Relaxed structures: TiTaCo4Pt2

In TiTaCo4Pt2, every Pt atom was replaced by Ni or Ir. Each began in the structure of TiTaCo4Pt2, and the atoms and the lattice relaxed within its symmetry.

TiTaCo4Pt2 (Pmm2), spin-polarized, relaxed in BEEF-vdW (VASP):
{"group": "Pmm2", "cell": {"a": 3.803, "b": 3.822, "c": 7.338}, "sites": [["Co", "1b", 0, 0.5, 0.7397], ["Co", "1c", 0.5, 0, 0.2602], ["Co", "1c", 0.5, 0, 0.7399], ["Co", "1d", 0.5, 0.5, 0.51], ["Pt", "1b", 0, 0.5, 0.2627], ["Pt", "1d", 0.5, 0.5, 0.9901], ["Ta", "1a", 0, 0, 0.985], ["Ti", "1a", 0, 0, 0.5125]]}

TiTaCo4Pt2 (Pmm2), spin-polarized, relaxed in LDA (our DFT code) (doubtful):
{"group": "Pmm2", "cell": {"a": 3.684, "b": 3.717, "c": 7.189}, "sites": [["Co", "1b", 0, 0.5, 0.7394], ["Co", "1c", 0.5, 0, 0.2582], ["Co", "1c", 0.5, 0, 0.7395], ["Co", "1d", 0.5, 0.5, 0.5097], ["Pt", "1b", 0, 0.5, 0.2644], ["Pt", "1d", 0.5, 0.5, 0.9901], ["Ta", "1a", 0, 0, 0.9852], ["Ti", "1a", 0, 0, 0.5135]]}

TiTaCo4Ni2 (Pmm2), spin-polarized, relaxed in LDA (our DFT code) (doubtful):
{"group": "Pmm2", "cell": {"a": 3.518, "b": 3.576, "c": 7.015}, "sites": [["Co", "1b", 0, 0.5, 0.7455], ["Co", "1c", 0.5, 0, 0.2546], ["Co", "1c", 0.5, 0, 0.7463], ["Co", "1d", 0.5, 0.5, 0.4998], ["Ni", "1b", 0, 0.5, 0.254], ["Ni", "1d", 0.5, 0.5, 0.9995], ["Ta", "1a", 0, 0, 0.9963], ["Ti", "1a", 0, 0, 0.5039]]}

TiTaCo4Ni2 (Pmm2), spin-polarized, relaxed in r2SCAN (our DFT code) (doubtful):
{"group": "Pmm2", "cell": {"a": 3.619, "b": 3.63, "c": 7.114}, "sites": [["Co", "1b", 0, 0.5, 0.2513], ["Co", "1b", 0, 0.5, 0.7439], ["Co", "1c", 0.5, 0, 0.2506], ["Co", "1d", 0.5, 0.5, 0.5056], ["Ni", "1c", 0.5, 0, 0.7503], ["Ni", "1d", 0.5, 0.5, 0.9986], ["Ta", "1a", 0, 0, 0.0039], ["Ti", "1a", 0, 0, 0.4959]]}

TiTaCo4Ir2 (Pmm2), spin-polarized, relaxed in BEEF-vdW (VASP) (doubtful):
{"group": "Pmm2", "cell": {"a": 3.767, "b": 3.786, "c": 7.32}, "sites": [["Co", "1b", 0, 0.5, 0.2605], ["Co", "1b", 0, 0.5, 0.742], ["Co", "1c", 0.5, 0, 0.2607], ["Co", "1d", 0.5, 0.5, 0.4904], ["Ir", "1c", 0.5, 0, 0.7366], ["Ir", "1d", 0.5, 0.5, 0.0094], ["Ta", "1a", 0, 0, 0.0076], ["Ti", "1a", 0, 0, 0.4928]]}

TiTaCo4Ir2 (Pmm2), spin-polarized, relaxed in LDA (our DFT code) (doubtful):
{"group": "Pmm2", "cell": {"a": 3.67, "b": 3.678, "c": 7.184}, "sites": [["Co", "1b", 0, 0.5, 0.2611], ["Co", "1b", 0, 0.5, 0.7417], ["Co", "1c", 0.5, 0, 0.2603], ["Co", "1d", 0.5, 0.5, 0.4929], ["Ir", "1c", 0.5, 0, 0.7357], ["Ir", "1d", 0.5, 0.5, 0.009], ["Ta", "1a", 0, 0, 0.0085], ["Ti", "1a", 0, 0, 0.491]]}

TiTaCo4Ir2 (Pmm2), spin-polarized, relaxed in r2SCAN (our DFT code) (doubtful):
{"group": "Pmm2", "cell": {"a": 3.731, "b": 3.812, "c": 7.253}, "sites": [["Co", "1b", 0, 0.5, 0.2627], ["Co", "1b", 0, 0.5, 0.7383], ["Co", "1c", 0.5, 0, 0.2618], ["Co", "1d", 0.5, 0.5, 0.4893], ["Ir", "1c", 0.5, 0, 0.7373], ["Ir", "1d", 0.5, 0.5, 0.01], ["Ta", "1a", 0, 0, 0.0078], ["Ti", "1a", 0, 0, 0.4928]]}

TiTaCo4Ni2 (Pmm2), held on the lattice of TiTaCo4Pt2, spin-polarized, relaxed in PBEsol (VASP):
{"group": "Pmm2", "cell": {"a": 3.733, "b": 3.767, "c": 7.214}, "sites": [["Co", "1b", 0, 0.5, 0.7476], ["Co", "1c", 0.5, 0, 0.2542], ["Co", "1c", 0.5, 0, 0.7488], ["Co", "1d", 0.5, 0.5, 0.4999], ["Ni", "1b", 0, 0.5, 0.2507], ["Ni", "1d", 0.5, 0.5, 0.9996], ["Ta", "1a", 0, 0, 0.9948], ["Ti", "1a", 0, 0, 0.5045]]}

TiTaCo4Ni2 (Pmm2), held on the lattice of TiTaCo4Pt2, spin-polarized, relaxed in LDA (our DFT code):
{"group": "Pmm2", "cell": {"a": 3.684, "b": 3.717, "c": 7.189}, "sites": [["Co", "1b", 0, 0.5, 0.7475], ["Co", "1c", 0.5, 0, 0.254], ["Co", "1c", 0.5, 0, 0.7484], ["Co", "1d", 0.5, 0.5, 0.4999], ["Ni", "1b", 0, 0.5, 0.2512], ["Ni", "1d", 0.5, 0.5, 0.9996], ["Ta", "1a", 0, 0, 0.9952], ["Ti", "1a", 0, 0, 0.5043]]}

TiTaCo4Ni2 (Pmm2), held on the lattice of TiTaCo4Pt2, spin-polarized, relaxed in r2SCAN (our DFT code) (doubtful):
{"group": "Pmm2", "cell": {"a": 3.742, "b": 3.816, "c": 7.296}, "sites": [["Co", "1b", 0, 0.5, 0.2481], ["Co", "1b", 0, 0.5, 0.7447], ["Co", "1c", 0.5, 0, 0.2461], ["Co", "1d", 0.5, 0.5, 0.5083], ["Ni", "1c", 0.5, 0, 0.7545], ["Ni", "1d", 0.5, 0.5, 0.9983], ["Ta", "1a", 0, 0, 0.0046], ["Ti", "1a", 0, 0, 0.4953]]}
